Relaxed structures: CoSn2

One point defect at a time was put into CoSn2: Co vacancy; Sn vacancy; Sn interstitial. The perfect cell has 24 atoms. Its lattice was held, and the atoms relaxed.

A neutral Co vacancy in CoSn2 (I4/mcm), 24-atom cell, spin-polarized, relaxed in PBEsol:
{"group": "I422", "cell": {"a": 8.879, "c": 10.799}, "sites": [["Co", "2b", 0, 0, 0.5], ["Co", "4c", 0, 0.5, 0], ["Co", "4d", 0, 0.5, 0.25], ["Co", "4e", 0, 0, 0.246], ["Sn", "16k", 0.0822, 0.2513, 0.8731], ["Sn", "16k", 0.083, 0.2497, 0.3747]]}

A neutral Sn vacancy in CoSn2 (I4/mcm), 24-atom cell, relaxed in PBEsol:
{"group": "Imm2", "cell": {"a": 8.879, "b": 10.799, "c": 8.879}, "sites": [["Co", "8e", 0.2348, 0.3684, 0.7439], ["Co", "8e", 0.2492, 0.1232, 0.7503], ["Sn", "2a", 0, 0, 0.6823], ["Sn", "2b", 0, 0.5, 0.3214], ["Sn", "2b", 0, 0.5, 0.6582], ["Sn", "4c", 0.1688, 0, 0.0113], ["Sn", "4c", 0.171, 0.5, 0.9912], ["Sn", "4d", 0, 0.2319, 0.1786], ["Sn", "4d", 0, 0.2498, 0.8407], ["Sn", "8e", 0.1649, 0.2435, 0.496]]}

A neutral Sn interstitial in CoSn2 (I4/mcm), 24-atom cell, relaxed in PBEsol:
25
Lattice="0 -6.2783 5.3994 -6.2783 0 5.3994 -6.2783 0 -5.3994" pbc="T T T"
Sn -4.686 -1.547 -1.404
Sn -8.161 -1.14 -0.206
Sn -7.365 -4.226 -0.08
Sn -2.104 -1.034 0.038
Sn -5.488 -2.349 0.954
Co -6.312 -6.238 1.242
Co -9.378 -3.173 1.242
Co -3.061 -3.134 1.35
Sn -10.165 -0.747 1.637
Sn -8.295 -5.156 2.592
Sn -0.992 -2.062 2.554
Sn -5.098 -4.354 2.798
Sn -7.493 -1.959 2.798
Sn -4.03 -0.891 2.851
Co -6.409 -6.108 3.995
Co -9.247 -3.27 3.995
Co -3.07 -3.169 3.995
Sn -5.345 -2.206 5.141
Sn -10.558 -5.022 5.194
Sn -4.173 -5.243 5.437
Sn -7.359 -4.22 5.398
Co -6.273 -6.2 6.749
Sn -5.201 -4.131 7.954
Sn -8.288 -5.149 8.07
Co -6.309 -6.209 9.395
